Relaxed structures: InGaAl2Sb4

In InGaAl2Sb4, one In atom in 6 was replaced by Ge or Sn. All runs used one cell of 48 atoms, in which the atoms and the lattice relaxed.

InGaAl2Sb4 (P-42m), relaxed in r2SCAN (our DFT code):
{"group": "P-42m", "cell": {"a": 7.849, "c": 3.171}, "sites": [["Al", "2e", 0, 0.5, 0], ["Ga", "1c", 0, 0, 0.5], ["In", "1b", 0.5, 0.5, 0.5], ["Sb", "4n", 0.2406, 0.2406, 0.7692]]}

InGaAl2Sb4 (P-42m), relaxed in PBEsol (our DFT code):
{"group": "P-42m", "cell": {"a": 7.809, "c": 3.119}, "sites": [["Al", "2e", 0, 0.5, 0], ["Ga", "1c", 0, 0, 0.5], ["In", "1b", 0.5, 0.5, 0.5], ["Sb", "4n", 0.2404, 0.2404, 0.7705]]}

InGaAl2Sb4 (P-42m), relaxed in HSE06 (our DFT code):
{"group": "P-42m", "cell": {"a": 7.82, "c": 3.157}, "sites": [["Al", "2e", 0, 0.5, 0], ["Ga", "1c", 0, 0, 0.5], ["In", "1b", 0.5, 0.5, 0.5], ["Sb", "4n", 0.2406, 0.2406, 0.7695]]}

InGaAl2Sb4 (P-42m), relaxed in rev-vdW-DF2 (CP2K):
{"group": "P-42m", "cell": {"a": 7.974, "c": 3.215}, "sites": [["Al", "2e", 0, 0.5, 0], ["Ga", "1c", 0, 0, 0.5], ["In", "1b", 0.5, 0.5, 0.5], ["Sb", "4n", 0.2413, 0.2413, 0.7786]]}

Ge substituting for In in InGaAl2Sb4 (P-42m), 1 in 6, relaxed in r2SCAN (our DFT code):
{"group": "I-4m2", "cell": {"a": 11.05, "c": 19.095}, "sites": [["Al", "8g", 0.2496, 0.2496, 0.5], ["Al", "16j", 0.2493, 0.2501, 0.1687], ["Ga", "4e", 0, 0, 0.0747], ["Ga", "4e", 0, 0, 0.2628], ["Ga", "4e", 0, 0, 0.4118], ["Ge", "2c", 0, 0.5, 0.25], ["In", "2d", 0, 0.5, 0.75], ["In", "4f", 0, 0.5, 0.0924], ["In", "4f", 0, 0.5, 0.5808], ["Sb", "8i", 0, 0.2355, 0.1255], ["Sb", "8i", 0, 0.2377, 0.7936], ["Sb", "8i", 0, 0.2398, 0.46], ["Sb", "8i", 0, 0.244, 0.6278], ["Sb", "8i", 0, 0.2441, 0.9611], ["Sb", "8i", 0, 0.2499, 0.2907]]}

Ge substituting for In in InGaAl2Sb4 (P-42m), 1 in 6, relaxed in PBEsol (our DFT code):
{"group": "I-4m2", "cell": {"a": 11.002, "c": 18.755}, "sites": [["Al", "8g", 0.2499, 0.2499, 0.5], ["Al", "16j", 0.2499, 0.25, 0.3332], ["Ga", "4e", 0, 0, 0.0801], ["Ga", "4e", 0, 0, 0.2602], ["Ga", "4e", 0, 0, 0.4187], ["Ge", "2c", 0, 0.5, 0.25], ["In", "2d", 0, 0.5, 0.75], ["In", "4f", 0, 0.5, 0.0913], ["In", "4f", 0, 0.5, 0.5804], ["Sb", "8i", 0, 0.2376, 0.1261], ["Sb", "8i", 0, 0.2389, 0.7942], ["Sb", "8i", 0, 0.2414, 0.627], ["Sb", "8i", 0, 0.2416, 0.9607], ["Sb", "8i", 0, 0.2422, 0.4599], ["Sb", "8i", 0, 0.2492, 0.2914]]}

Ge substituting for In in InGaAl2Sb4 (P-42m), 1 in 6, relaxed in HSE06 (our DFT code):
{"group": "I-4m2", "cell": {"a": 11.017, "c": 18.976}, "sites": [["Al", "8g", 0.2499, 0.2499, 0.5], ["Al", "16j", 0.2495, 0.2501, 0.3324], ["Ga", "4e", 0, 0, 0.0784], ["Ga", "4e", 0, 0, 0.2596], ["Ga", "4e", 0, 0, 0.4162], ["Ge", "2c", 0, 0.5, 0.25], ["In", "2d", 0, 0.5, 0.75], ["In", "4f", 0, 0.5, 0.0926], ["In", "4f", 0, 0.5, 0.5801], ["Sb", "8i", 0, 0.2368, 0.1259], ["Sb", "8i", 0, 0.2392, 0.7943], ["Sb", "8i", 0, 0.2415, 0.4602], ["Sb", "8i", 0, 0.2425, 0.9609], ["Sb", "8i", 0, 0.2426, 0.6273], ["Sb", "8i", 0, 0.2488, 0.2907]]}

Sn substituting for In in InGaAl2Sb4 (P-42m), 1 in 6, relaxed in r2SCAN (our DFT code):
{"group": "I-4m2", "cell": {"a": 11.098, "c": 19.078}, "sites": [["Al", "8g", 0.25, 0.25, 0.5], ["Al", "16j", 0.2497, 0.2499, 0.6653], ["Ga", "4e", 0, 0, 0.0825], ["Ga", "4e", 0, 0, 0.2449], ["Ga", "4e", 0, 0, 0.4248], ["In", "2d", 0, 0.5, 0.75], ["In", "4f", 0, 0.5, 0.0858], ["In", "4f", 0, 0.5, 0.5834], ["Sb", "8i", 0, 0.2371, 0.6272], ["Sb", "8i", 0, 0.2375, 0.2936], ["Sb", "8i", 0, 0.2394, 0.1266], ["Sb", "8i", 0, 0.2408, 0.9606], ["Sb", "8i", 0, 0.2427, 0.7951], ["Sb", "8i", 0, 0.2445, 0.4612], ["Sn", "2c", 0, 0.5, 0.25]]}

Sn substituting for In in InGaAl2Sb4 (P-42m), 1 in 6, relaxed in PBEsol (our DFT code):
{"group": "I-4m2", "cell": {"a": 11.038, "c": 18.776}, "sites": [["Al", "8g", 0.2499, 0.2499, 0.5], ["Al", "16j", 0.2498, 0.25, 0.8337], ["Ga", "4e", 0, 0, 0.0834], ["Ga", "4e", 0, 0, 0.2477], ["Ga", "4e", 0, 0, 0.4195], ["In", "2d", 0, 0.5, 0.75], ["In", "4f", 0, 0.5, 0.0836], ["In", "4f", 0, 0.5, 0.5834], ["Sb", "8i", 0, 0.2385, 0.2945], ["Sb", "8i", 0, 0.2393, 0.6279], ["Sb", "8i", 0, 0.2402, 0.127], ["Sb", "8i", 0, 0.2402, 0.9609], ["Sb", "8i", 0, 0.2415, 0.4614], ["Sb", "8i", 0, 0.2415, 0.7948], ["Sn", "2c", 0, 0.5, 0.25]]}

Sn substituting for In in InGaAl2Sb4 (P-42m), 1 in 6, relaxed in HSE06 (our DFT code):
{"group": "I-4m2", "cell": {"a": 11.057, "c": 18.992}, "sites": [["Al", "8g", 0.2499, 0.2499, 0.5], ["Al", "16j", 0.2499, 0.2499, 0.8335], ["Ga", "4e", 0, 0, 0.0815], ["Ga", "4e", 0, 0, 0.2502], ["Ga", "4e", 0, 0, 0.4183], ["In", "2d", 0, 0.5, 0.75], ["In", "4f", 0, 0.5, 0.0849], ["In", "4f", 0, 0.5, 0.5828], ["Sb", "8i", 0, 0.239, 0.1267], ["Sb", "8i", 0, 0.2394, 0.2941], ["Sb", "8i", 0, 0.2403, 0.6279], ["Sb", "8i", 0, 0.2408, 0.7948], ["Sb", "8i", 0, 0.2412, 0.961], ["Sb", "8i", 0, 0.2414, 0.4614], ["Sn", "2c", 0, 0.5, 0.25]]}
